Relaxed structures: TiPSe

In TiPSe, every Ti atom was replaced by V, Fe, Sn or Hf. Each began in the structure of TiPSe, and the atoms and the lattice relaxed within its symmetry.

TiPSe (Immm), relaxed in PBEsol (GPAW):
{"group": "Immm", "cell": {"a": 3.342, "b": 4.821, "c": 11.969}, "sites": [["P", "4g", 0, 0.2367, 0], ["Se", "4j", 0, 0.5, 0.2903], ["Ti", "4i", 0, 0, 0.3767]]}

FePSe (Immm), spin-polarized, unstable to distortion according to a learned potential, relaxed in PBEsol (GPAW):
{"group": "Immm", "cell": {"a": 3.235, "b": 4.805, "c": 10.855}, "sites": [["Fe", "4i", 0, 0, 0.3853], ["P", "4g", 0, 0.2534, 0], ["Se", "4j", 0, 0.5, 0.2847]]}

SnPSe (Immm), unstable to distortion according to a learned potential, relaxed in PBEsol (GPAW):
{"group": "Immm", "cell": {"a": 3.983, "b": 5.464, "c": 13.298}, "sites": [["P", "4g", 0, 0.1811, 0], ["Se", "4j", 0, 0.5, 0.2826], ["Sn", "4i", 0, 0, 0.3567]]}

HfPSe (Immm), relaxed in PBEsol (GPAW):
{"group": "Immm", "cell": {"a": 3.509, "b": 4.986, "c": 12.557}, "sites": [["Hf", "4i", 0, 0, 0.3743], ["P", "4g", 0, 0.2301, 0], ["Se", "4j", 0, 0.5, 0.2903]]}

FePSe (Immm), held on the lattice of TiPSe, spin-polarized, relaxed in PBEsol (GPAW):
{"group": "Immm", "cell": {"a": 3.342, "b": 4.821, "c": 11.969}, "sites": [["Fe", "4i", 0, 0, 0.3913], ["P", "4g", 0, 0.2526, 0], ["Se", "4j", 0, 0.5, 0.2766]]}
